Computed properties of TiV2MoO6 (R3)

The starting structure is a calculated one from the Alexandria database (agm004947554).

Structure relaxed by PBEsol in the program VASP. Relaxed separately: the machine-learned potential MACE-MPA-0.

Computing times, on virtual CPUs of a shared Intel Xeon server
Method | k-points | One run
PBEsol (VASP) | 8×8×8 | 4.6 min on 8 CPUs
r2SCAN (VASP) | 8×8×8 | 15 min on 8 CPUs
MS-PBEl (VASP) | 8×8×8 | 12 min on 8 CPUs
HSE06 (VASP) | 4×4×4 | 2.3 h on 16 CPUs
MACE-MPA-0 | n/a | under 1 s on 1 CPU
One run is the wall time to compute the 10-atom cell from scratch, at fixed geometry with those k-points, plus any analysis of its bands, orbitals and charges, which differs between methods.

PBEsol often misses the gap of magnetic compounds like this one. Optical values are for the mean permittivity over polarisations, from direct transitions, broadened by 0.1 eV or more, and lack excitons, local fields and phonons. They have a k-mesh of their own (12×12×12), which can leave them a few per cent off. Where d or f shells are partly filled, semilocal DFT can put their empty levels several eV too low, or make an insulator a metal, and the spectrum is then far off. In tests on known crystals, the index and extinction at 193 nm were typically 0.1 off, and at times 0.6. The spins were started parallel, and another order may lie lower.

The crystal is trigonal (R3). Its primitive cell in extended XYZ format, in Å:
10
Lattice="2.4075 1.39 4.9282 -2.4075 1.39 4.9282 0 -2.7799 4.9282" pbc="T T T"
O 0.858 -1.442 8.378
O -1.678 -0.022 8.378
O 0.82 1.464 8.378
O 1.59 0.003 5.86
O -0.792 -1.379 5.86
O -0.798 1.375 5.86
Ti 0 0 14.626
V 0 0 11.958
V 0 0 4.581
Mo 0 0 7.204

Ti has 6 O at 1.94 to 2.04 Å; V has 6 O at 1.95 to 2.05 Å; Mo has 6 O at 2.05 to 2.08 Å.

Property | Method and value
Formation energy (eV/atom) | PBEsol gives −2.388
Spin moment per atom (μB) | PBEsol gives 0.20
Volume per atom (Å³) | PBEsol gives 9.89, MACE-MPA-0 gives 11.27
Reflectance at 589 nm (%) | PBEsol gives 52.3
Refractive index at 589 nm | PBEsol gives 2.62
Extinction coefficient at 193 nm | PBEsol gives 1.02
Bulk modulus (GPa) | MACE-MPA-0 gives 185

It has no band gap in PBEsol. PBEsol+DMFT in the program w2dynamics has no result, as it moved more charge than its fixed density allows.

At 0 K, MACE-MPA-0 finds it unstable, with imaginary vibration in a supercell of 80 atoms (down to 230i cm⁻¹).